Monoclinic ScHf2Zn9 from first principles

The starting structure is a calculated one from the Alexandria database (agm005869671).

Structure relaxed by r2SCAN in our DFT code. Also run on that structure: the hybrid HSE06 (our DFT code). Relaxed separately: PBEsol (our DFT code) and the machine-learned potential SevenNet-0.

Computing times, on virtual CPUs of a shared AMD EPYC server
Method | k-points | One run
r2SCAN (our DFT code) | 8×8×4 | 2.4 min on 1 CPU
r2SCAN (VASP) | 8×8×4 | not given
PBEsol (our DFT code) | 8×8×4 | 98 s on 1 CPU
MS0 (VASP) | 8×8×4 | not given
r2SCAN+SOC (our DFT code) | 8×8×4 | 1.9 min on 8 CPUs
HSE06 (our DFT code) | 8×8×4 | 92 s on 12 CPUs
SevenNet-0 | n/a | under 1 s on 1 CPU
One run is the wall time to compute the 12-atom cell from scratch, at fixed geometry with those k-points, plus any analysis of its bands, orbitals and charges, which differs between methods.

To within 0.02 Å, the relaxed crystal has the higher symmetry R-3m. In a test of crystals so near a higher symmetry, about one in twenty had stopped over 1 meV per atom short of its minimum. HSE06 tends to make a metal's bands too wide and its moments too large, so a GGA is often nearer to measurement. The density of states is a broadened average over interpolated bands, and can be 20% or more from the value at the Fermi level itself.

data_ScHf2Zn9
_symmetry_space_group_name_H-M 'C2/m'
_symmetry_Int_Tables_number 12
_cell_length_a 8.961
_cell_length_b 5.169
_cell_length_c 8.723
_cell_angle_alpha 90
_cell_angle_beta 110.14
_cell_angle_gamma 90
loop_
_atom_site_label
_atom_site_fract_x
_atom_site_fract_y
_atom_site_fract_z
Sc1 0 0 0
Zn1 0 0.5 0.5
Zn2 0.3352 0 0.0051
Zn3 0.5886 0 0.2546
Zn4 0.3326 0.2556 0.2545
Hf1 0.1424 0 0.4277

At 0 K, PBEsol finds no imaginary vibration at the zone centre, though SevenNet-0 finds it unstable, with imaginary vibration at the zone centre (down to 44i cm⁻¹).

Property | r2SCAN | HSE06 | PBEsol | SevenNet-0
Formation energy (eV/atom) | −0.271 | n/a | −0.250 | −0.250
Volume per atom (Å³) | 15.81 | n/a | 15.53 | 16.48
Bulk modulus (GPa) | n/a | n/a | 111 | 96
Density of states within 0.4 eV of E_F (states/eV per atom) | 0.58 | 0.49 | 0.63 | n/a
Shear modulus (GPa) | n/a | n/a | 58 | 24
Debye temperature from elasticity (K) | n/a | n/a | 341 | 224
Highest phonon at Γ (cm⁻¹) | n/a | n/a | 284 | 273

It has no band gap in r2SCAN. It has none in HSE06 either.